PtPdGe (P-62m)

This crystal was derived from IrPdGe (P-62m; itself made from PdNiSi by substitution) by replacing Ir by Pt.

How was it computed?
VASP relaxed the cell in PBE, with PBE PAW potentials (Ge_d, Pd, Pt), a 500 eV cutoff, Gaussian smearing of 0.1 eV. A copy was also relaxed with the machine-learned potential SevenNet-l3i5 and MS2 (VASP).

Computing times, on virtual CPUs of a shared server
Method | k-points | One run
PBE (VASP) | 5×5×8 | 2.9 min on 1 CPU
MS2 (VASP) | 5×5×8 | 3.6 min on 1 CPU
SevenNet-l3i5 | n/a | 1 s on 1 CPU
One run is the wall time to compute the 9-atom cell from scratch, at fixed geometry with those k-points, plus any analysis of its bands, orbitals and charges, which differs between methods.

The density of states is a broadened average over interpolated bands, and can be 20% or more from the value at the Fermi level itself.

What does the calculation predict?
Property | PBE | SevenNet-l3i5 | MS2
Formation energy (eV/atom) | −0.477 | −0.497 | −0.547
Volume per atom (Å³) | 15.72 | 15.78 | 15.02
Bulk modulus (GPa) | n/a | 158 | n/a
Density of states at E_F (states/eV per atom) | 0.24 | n/a | 0.22

It has no band gap in PBE, and the states at the Fermi level are mainly Pd d and Pt d.

What is known of its stability?
At 0 K, SevenNet-l3i5 finds a vibration that is very soft or unstable.

Where are the atoms?
The crystal is hexagonal (P-62m). Its primitive cell in extended XYZ format, in Å:
9
Lattice="6.68 0 0 -3.34 5.785 0 0 0 3.6604" pbc="T T T"
Ge 3.34 1.928 3.66
Ge 0 3.857 3.66
Ge 0 0 1.83
Pd 1.319 2.284 1.83
Pd 4.043 0 1.83
Pd -2.021 3.501 1.83
Pt 2.445 4.234 0
Pt 1.791 0 0
Pt -0.895 1.551 0